Orthorhombic Co5Ag3 from first principles

The starting structure is that of Co (P6_3/mmc), with 3/8 of the Co replaced by Ag in one ordered arrangement.

Method
PBEsol: plane-wave DFT, gave the structure
SevenNet-0: machine-learned potential, relaxed for itself

Computing times, on virtual CPUs of a shared AMD EPYC server
Method | k-points | One run
PBEsol | 13×13×13 | 2.6 min on 4 CPUs
SevenNet-0 | n/a | under 1 s on 1 CPU
One run is the wall time to compute the 8-atom cell from scratch, at fixed geometry with those k-points, plus any analysis of its bands, orbitals and charges, which differs between methods.

The density of states is a broadened average over interpolated bands, and can be 20% or more from the value at the Fermi level itself. Bulk Co5Ag3 was computed with parallel spins. At its relaxed geometry under PBEsol, one antiparallel start ends about 35 meV per magnetic atom higher, and no other order was tried.

Structure
{"space_group": "Imm2 (No. 44)", "abc_angstrom": [2.632, 17.058, 4.593], "angles": [90, 90, 90], "sites": [["Co", "4d", 0, 0.2439, 0.3507], ["Co", "4d", 0, 0.3688, 0.0005], ["Co", "2a", 0, 0, 0.6538], ["Ag", "4d", 0, 0.13, 0.9868], ["Ag", "2b", 0.5, 0, 0.1701]]}

Stability
At 0 K, PBEsol finds no imaginary vibration at the zone centre. In PBEsol it is unstable against its elements.

Properties
Property | PBEsol | SevenNet-0
Formation energy (eV/atom) | 0.407 | 0.369
Spin moment per atom (μB) | 1.06 | n/a
Volume per atom (Å³) | 12.89 | 13.67
Bulk modulus (GPa) | 174 | 142
Density of states at E_F (states/eV per atom) | 1.03 | n/a
Shear modulus (GPa) | 55 | 26
Debye temperature from elasticity (K) | 335 | 234
Highest phonon at Γ (cm⁻¹) | 273 | 223

It has no band gap in PBEsol, and the states at the Fermi level are mainly Co d. r2SCAN in a DFT program has no result, as it relaxes the crystal to another structure.